Crystal record: Mn3Cu11 (C2/m)

This crystal was built from Mn3Au11 (C2/m) by replacing Au by Cu.

How was it computed?
Structure relaxed by PBEsol in the program VASP. Relaxed separately: the machine-learned potential SevenNet-l3i5.

Computing times, on virtual CPUs of a shared Intel Xeon server
Method | k-points | One run
PBEsol (VASP) | 8×8×2 | 3.3 min on 8 CPUs
SevenNet-l3i5 | n/a | under 1 s on 1 CPU
One run is the wall time to compute the 14-atom cell from scratch, at fixed geometry with those k-points, plus any analysis of its bands, orbitals and charges, which differs between methods.

The formation energy's elemental references include antiferromagnetic fcc Mn. The spins were started parallel, and another order may lie lower.

Where are the atoms?
The crystal is monoclinic (C2/m). Its primitive cell in extended XYZ format, in Å:
14
Lattice="4.0613 -1.7858 -0.0056 4.0613 1.7858 -0.0056 -1.5454 0 11.3514" pbc="T T T"
Mn 0 0 0
Mn 2.478 0 7.307
Mn 4.099 0 4.034
Cu -0.773 0 5.676
Cu 0.842 0 2.425
Cu 5.735 0 8.915
Cu 0.047 0 8.119
Cu 6.531 0 3.221
Cu 1.668 0 4.86
Cu 4.909 0 6.481
Cu 0.884 0 10.535
Cu 5.693 0 0.805
Cu 3.258 0 1.614
Cu 3.32 0 9.726

What does the calculation predict?
Method | Formation energy (eV/atom) | Spin moment per atom (μB) | Volume per atom (Å³) | Bulk modulus (GPa)
PBEsol | 0.077 | 0.81 | 11.76 | n/a
SevenNet-l3i5 | 0.061 | n/a | 12.28 | 110

It has no band gap in PBEsol.

What is known of its stability?
At 0 K, SevenNet-l3i5 finds no imaginary vibration in a supercell of 56 atoms. In PBEsol it is unstable against its elements.